Computed properties of Sr2Ga2TaNbO10 (P-1)

This crystal was derived from SrGaTaO5 (C2/c) by replacing 50% of the Ta by Nb in an ordered pattern.

We optimised the atoms and lattice with plane-wave HSE06 in VASP, keeping the symmetry. For comparison we relaxed it with r2SCAN (VASP) and the machine-learned potential SevenNet-0.

Computing times, on virtual CPUs of a shared Intel Xeon server
Method | k-points | One run
HSE06 (VASP) | 2×2×2 | 6.9 min on 16 CPUs
r2SCAN (VASP) | 5×5×4 | 5 min on 8 CPUs
MS1 (VASP) | 5×5×4 | 6.3 min on 4 CPUs
mBJ (VASP) | 5×5×4 | 28 min on 4 CPUs
DD-RSH-CAM (VASP) | 3×3×2 | 10 min on 16 CPUs
SevenNet-0 | n/a | under 1 s on 1 CPU
One run is the wall time to compute the 16-atom cell from scratch, at fixed geometry with those k-points, plus any analysis of its bands, orbitals and charges, which differs between methods. One run of DD-RSH-CAM (VASP) leaves out the run for its permittivity. Semilocal runs correct the energies, forces and stresses of HSE06 (VASP) for a coarse k-mesh, and a single run's time leaves them out.

Optical values are for the mean permittivity over polarisations, from direct transitions, broadened by 0.1 eV or more, and lack excitons, local fields and phonons. They have a k-mesh of their own (8×8×6), which can leave them a few per cent off. For HSE06 they come from its own bands, often on a coarser mesh. The onset of absorption is not the band gap. In tests on known crystals, it was typically 23% too low in PBEsol and 8% too low in r2SCAN, but 9% too high with the hybrid HSE06. In tests on transparent crystals, the index at 589 nm was typically 11% too high in PBEsol and 6% too high in r2SCAN, and 3 or 4% off with the hybrid HSE06. The HSE06 k-mesh is coarse, which can put its gap about 0.1 eV off.

Triclinic, P-1 (No. 2), with a = 5.779 Å, b = 5.783 Å, c = 7.499 Å, α = 104.5°, β = 104.4°, γ = 106.1°
O 2i (0.059, 0.940, 0.250), 2i (0.892, 0.295, 0.099), 2i (0.706, 0.108, 0.401), 2i (0.238, 0.356, 0.591), 2i (0.357, 0.240, 0.092)
Ga 2i (0.686, 0.314, 0.250)
Sr 2i (0.329, 0.672, 0.251)
Nb 1b (0, 0, 1/2)
Ta 1a (0, 0, 0)

Property | Method and value
Band gap (eV) | HSE06 gives 4.88, r2SCAN gives 3.74
Formation energy (eV/atom) | HSE06 gives −2.790, r2SCAN gives −2.928, SevenNet-0 gives −2.657
Volume per atom (Å³) | HSE06 gives 13.70, r2SCAN gives 13.72, SevenNet-0 gives 14.16
Onset of strong absorption (10 per μm), in eV | HSE06 gives 5.61, r2SCAN gives 4.45
Reflectance at 589 nm (%) | HSE06 gives 10.0, r2SCAN gives 12.5
Refractive index at 589 nm | HSE06 gives 1.92, r2SCAN gives 2.09

In HSE06 the gap is indirect; the conduction edge is mainly Nb d and Ta d. The hybrid DD-RSH-CAM in the program VASP disagrees on the band gap, giving 6.17 eV.

At 0 K, SevenNet-0 finds no imaginary vibration in a supercell of 64 atoms.